Relaxed structures: Fe2Ir

In Fe2Ir, every Fe atom was replaced by Cr, Cu or Mo. Each began in the structure of Fe2Ir, and the atoms and the lattice relaxed within its symmetry.

Cu2Ir (Cmcm), relaxed in PBEsol (Quantum ESPRESSO) (doubtful):
{"group": "Cmcm", "cell": {"a": 2.551, "b": 13.531, "c": 4.321}, "sites": [["Cu", "4c", 0, 0.0594, 0.75], ["Cu", "4c", 0, 0.2773, 0.25], ["Ir", "4c", 0, 0.3892, 0.75]]}

Mo2Ir (Cmcm), relaxed in PBEsol (Quantum ESPRESSO):
{"group": "Cmcm", "cell": {"a": 2.779, "b": 14.497, "c": 4.43}, "sites": [["Ir", "4c", 0, 0.3924, 0.75], ["Mo", "4c", 0, 0.0575, 0.75], ["Mo", "4c", 0, 0.2653, 0.25]]}

Mo2Ir (Cmcm), held on the lattice of Fe2Ir, relaxed in PBEsol (Quantum ESPRESSO):
{"group": "Cmcm", "cell": {"a": 2.581, "b": 13.156, "c": 4.009}, "sites": [["Ir", "4c", 0, 0.3921, 0.75], ["Mo", "4c", 0, 0.0577, 0.75], ["Mo", "4c", 0, 0.2699, 0.25]]}
